Relaxed structures: Mg2LaPt

Films of Mg2LaPt with (010) faces were cut to different thicknesses. Each has the bulk's composition, and bare surfaces. Indices refer to the conventional cell of the ordered crystal (Cmcm). The in-plane lattice was held at the bulk's, and all atoms relaxed.

The (010) surface of Mg2LaPt (Cmcm), 5.2 Å film, relaxed in r2SCAN:
8
Lattice="8.3113 0 0 0 4.3154 0 0 0 16.903" pbc="T T F"
La 2.078 0 6.309
Mg 4.75 2.158 7.586
Mg 7.717 2.158 7.586
Pt 2.078 2.158 8.172
Pt 6.233 0 8.731
Mg 0.594 0 9.317
Mg 3.561 0 9.317
La 6.233 2.158 10.594

The (010) surface of Mg2LaPt (Cmcm), 5.2 Å film, relaxed in PBEsol:
8
Lattice="8.2858 0 0 0 4.2646 0 0 0 16.903" pbc="T T F"
La 2.071 0 6.365
Mg 4.725 2.132 7.549
Mg 7.703 2.132 7.549
Pt 2.071 2.132 8.22
Pt 6.214 0 8.683
Mg 0.583 0 9.354
Mg 3.56 0 9.354
La 6.214 2.132 10.538

The (010) surface of Mg2LaPt (Cmcm), 10.3 Å film, relaxed in r2SCAN:
16
Lattice="8.3113 0 0 0 4.3154 0 0 0 22.0707" pbc="T T F"
La 2.078 0 6.442
Mg 4.732 2.158 7.428
Mg 7.735 2.158 7.428
Pt 6.233 0 8.276
Pt 2.078 2.158 8.333
Mg 0.461 0 9.361
Mg 3.694 0 9.361
La 6.233 2.158 10.432
La 2.078 2.158 11.639
Mg 4.617 0 12.709
Mg 7.85 0 12.709
Pt 6.233 2.158 13.737
Pt 2.078 0 13.794
Mg 0.576 2.158 14.642
Mg 3.579 2.158 14.642
La 6.233 0 15.628

The (010) surface of Mg2LaPt (Cmcm), 10.3 Å film, relaxed in PBEsol:
16
Lattice="8.2858 0 0 0 4.2646 0 0 0 22.0707" pbc="T T F"
La 2.071 0 6.527
Mg 4.71 2.132 7.442
Mg 7.719 2.132 7.442
Pt 6.214 0 8.313
Pt 2.071 2.132 8.416
Mg 0.452 0 9.419
Mg 3.691 0 9.419
La 6.214 2.132 10.427
La 2.071 2.132 11.644
Mg 4.595 0 12.652
Mg 7.833 0 12.652
Pt 6.214 2.132 13.655
Pt 2.071 0 13.757
Mg 0.567 2.132 14.628
Mg 3.576 2.132 14.628
La 6.214 0 15.544

The (010) surface of Mg2LaPt (Cmcm), 15.5 Å film, relaxed in r2SCAN:
24
Lattice="8.3113 0 0 0 4.3154 0 0 0 27.2383" pbc="T T F"
La 2.078 0 6.413
Mg 4.727 2.158 7.393
Mg 7.74 2.158 7.393
Pt 6.233 0 8.232
Pt 2.078 2.158 8.307
Mg 0.471 0 9.334
Mg 3.685 0 9.334
La 6.233 2.158 10.381
La 2.078 2.158 11.624
Mg 4.608 0 12.641
Mg 7.859 0 12.641
Pt 6.233 2.158 13.393
Pt 2.078 0 13.845
Mg 0.452 2.158 14.597
Mg 3.703 2.158 14.597
La 6.233 0 15.615
La 2.078 0 16.858
Mg 4.627 2.158 17.904
Mg 7.84 2.158 17.904
Pt 6.233 0 18.931
Pt 2.078 2.158 19.007
Mg 0.572 0 19.845
Mg 3.584 0 19.845
La 6.233 2.158 20.826

The (010) surface of Mg2LaPt (Cmcm), 15.5 Å film, relaxed in PBEsol:
24
Lattice="8.2858 0 0 0 4.2646 0 0 0 27.2383" pbc="T T F"
La 2.071 0 6.529
Mg 4.704 2.132 7.439
Mg 7.724 2.132 7.439
Pt 6.214 0 8.301
Pt 2.071 2.132 8.421
Mg 0.461 0 9.421
Mg 3.682 0 9.421
La 6.214 2.132 10.41
La 2.071 2.132 11.662
Mg 4.59 0 12.627
Mg 7.838 0 12.627
Pt 6.214 2.132 13.397
Pt 2.071 0 13.841
Mg 0.447 2.132 14.611
Mg 3.695 2.132 14.611
La 6.214 0 15.576
La 2.071 0 16.828
Mg 4.604 2.132 17.817
Mg 7.825 2.132 17.817
Pt 6.214 0 18.817
Pt 2.071 2.132 18.937
Mg 0.562 0 19.799
Mg 3.581 0 19.799
La 6.214 2.132 20.709
